Crystal record: Rb2TaNbO6 (Fm-3m)

This crystal was derived from KNbO3 (Pm-3m) by making a 1 + 1 superlattice of Nb and Ta (111) planes (on the ordered crystal's own axes), then replacing K by Rb.

PBE: plane-wave DFT (VASP), gave the structure
G0W0@PBE: many-body GW (VASP), at the PBE geometry
MACE-MPA-0: machine-learned potential, relaxed for itself

Computing times, on virtual CPUs of a shared server
Method | k-points | One run
PBE (VASP) | 5×5×5 | not given
rSCAN (GPAW) | 5×5×5 | 3.4 min on 2 CPUs
HSE06@PBE (GPAW) | 3×3×3 | 2 min on 4 CPUs
G0W0@PBE (VASP) | 2×2×2 | not given
MACE-MPA-0 | n/a | under 1 s on 1 CPU
One run is the wall time to compute the 10-atom cell from scratch, at fixed geometry with those k-points, plus any analysis of its bands, orbitals and charges, which differs between methods.

A machine-learned potential finds that this structure, once disturbed, distorts and gains at least 48 meV per atom. The G0W0@PBE gap is rough, as its k-mesh is coarse.

data_Rb2TaNbO6
_symmetry_space_group_name_H-M 'Fm-3m'
_symmetry_Int_Tables_number 225
_cell_length_a 8.139
_cell_length_b 8.139
_cell_length_c 8.139
_cell_angle_alpha 90
_cell_angle_beta 90
_cell_angle_gamma 90
loop_
_atom_site_label
_atom_site_fract_x
_atom_site_fract_y
_atom_site_fract_z
O1 0 0 0.25
Rb1 0.25 0.25 0.25
Ta1 0 0 0
Nb1 0 0 0.5

Ta has 6 O at 2.03 Å; Nb has 6 O at 2.03 Å.

At 0 K, PBE finds it unstable, with imaginary vibration at the zone centre (down to 221i cm⁻¹).

Property | PBE | G0W0@PBE | MACE-MPA-0
Band gap (eV) | 1.70 | 2.49 | n/a
Formation energy (eV/atom) | −2.515 | n/a | −2.609
Volume per atom (Å³) | 13.48 | n/a | 13.65
Bulk modulus (GPa) | 177 | n/a | 169
Harmonic-mean electron mass (m_e) | 0.404 | n/a | n/a
Shear modulus (GPa) | 120 | n/a | 113

In PBE the gap is direct; the valence edge is mainly O p; the conduction edge is mainly Nb d and Ta d. The hybrid HSE06@PBE in the program GPAW disagrees on the band gap, giving 3.52 eV.